Crystal record: Zr6WPd (I4/mmm)

Zr6WPd was built from Nb6WPd (I4/mmm) by replacing Nb by Zr.

We optimised the atoms and lattice with plane-wave r2SCAN in our DFT code, keeping the symmetry. For comparison we relaxed it with PBEsol (our DFT code), the machine-learned potential SevenNet-0 and mBEEF (VASP).

Computing times, on virtual CPUs of a shared AMD EPYC server
Method | k-points | One run
r2SCAN (our DFT code) | 8×8×8 | 81 s on 1 CPU
PBEsol (our DFT code) | 8×8×8 | 54 s on 1 CPU
mBEEF (VASP) | 8×8×8 | not given
r2SCAN+D3(BJ)-ATM (our DFT code) | 8×8×8 | 40 s on 1 CPU
SevenNet-0 | n/a | under 1 s on 1 CPU
One run is the wall time to compute the 8-atom cell from scratch, at fixed geometry with those k-points, plus any analysis of its bands, orbitals and charges, which differs between methods.

mBEEF is a meta-GGA that was fitted to molecules, solids and adsorption together. The density of states is a broadened average over interpolated bands, and can be 20% or more from the value at the Fermi level itself.

Property | r2SCAN | PBEsol | SevenNet-0 | mBEEF
Formation energy (eV/atom) | −0.092 | −0.120 | −0.101 | −0.132
Volume per atom (Å³) | 20.84 | 20.06 | 21.44 | 20.47
Bulk modulus (GPa) | 113 | 119 | 103 | n/a
Density of states at E_F (states/eV per atom) | 1.12 | 1.16 | n/a | 1.12
Shear modulus (GPa) | 42 | 44 | 9 | n/a
Debye temperature from elasticity (K) | 271 | 276 | 132 | n/a
Highest phonon at Γ (cm⁻¹) | n/a | 194 | 154 | n/a

It has no band gap in r2SCAN, and the states at the Fermi level are mainly Zr d.

At 0 K, PBEsol finds no imaginary vibration at the zone centre, though SevenNet-0 finds it unstable, with imaginary vibration in a supercell of 64 atoms (down to 29i cm⁻¹).

The crystal is tetragonal (I4/mmm). Its primitive cell in POSCAR format:
Zr6WPd
1.0
-4.7132 0 0
0 4.7132 0
2.3566 -2.3566 -7.505
Zr Pd W
6 1 1
Direct
0.7575 0.7575 0.5149
0.2425 0.2425 0.4851
0.8898 0.3898 0.7795
0.1102 0.6102 0.2205
0.3898 0.8898 0.7795
0.6102 0.1102 0.2205
0.5 0.5 0
0 0 0